MgCdZr6 (Cmmm)

This crystal was built from MgZr3 (I4/mmm) by replacing 50% of the Mg by Cd in an ordered pattern.

Method
We optimised the atoms and lattice with plane-wave r2SCAN in VASP, keeping the symmetry. We then ran the hybrid HSE06 (VASP) on the result. For comparison we relaxed it with PBEsol (GPAW) and the machine-learned potential SevenNet-0.

Computing times, on virtual CPUs of a shared Intel Xeon server
Method | k-points | One run
r2SCAN (VASP) | 7×7×6 | not given
PBEsol (GPAW) | 7×7×6 | 2.4 min on 6 CPUs
LAK (VASP) | 7×7×6 | not given
OFR2 (VASP) | 7×7×6 | not given
HSE06 (VASP) | 6×6×6 | not given
SevenNet-0 | n/a | under 1 s on 1 CPU
One run is the wall time to compute the 8-atom cell from scratch, at fixed geometry with those k-points, plus any analysis of its bands, orbitals and charges, which differs between methods. HSE06 (VASP) takes its exact exchange from every second k-point along each axis.

HSE06 tends to make a metal's bands too wide and its moments too large, so a GGA is often nearer to measurement. The density of states is a broadened average over interpolated bands, and can be 20% or more from the value at the Fermi level itself.

Structure
The crystal is orthorhombic, Cmmm (No. 65), with a = 6.243 Å, b = 9.172 Å, c = 6.237 Å. Its sites are Cd 2a (0, 0, 0); Mg 2c (0, 1/2, 1/2); Zr 2b (0, 1/2, 0), 2d (0, 0, 1/2), 8m (1/4, 1/4, 0.249).

Properties
Property | Method and value
Formation energy (eV/atom) | r2SCAN gives −0.026, PBEsol gives −0.047, SevenNet-0 gives −0.004
Volume per atom (Å³) | r2SCAN gives 22.32, PBEsol gives 21.36, SevenNet-0 gives 22.51
Bulk modulus (GPa) | r2SCAN gives 89, PBEsol gives 94, SevenNet-0 gives 93
Density of states within 0.4 eV of E_F (states/eV per atom) | r2SCAN gives 0.94, HSE06 gives 0.74, PBEsol gives 0.96
Shear modulus (GPa) | r2SCAN gives 44, PBEsol gives 45, SevenNet-0 gives 9
Debye temperature from elasticity (K) | r2SCAN gives 309, PBEsol gives 311, SevenNet-0 gives 143

It has no band gap in r2SCAN, and the states at the Fermi level are mainly Zr d. It has none in HSE06 either.

Stability
At 0 K, PBEsol in the program VASP finds no imaginary vibration at the zone centre, though SevenNet-0 finds a vibration that is very soft or unstable.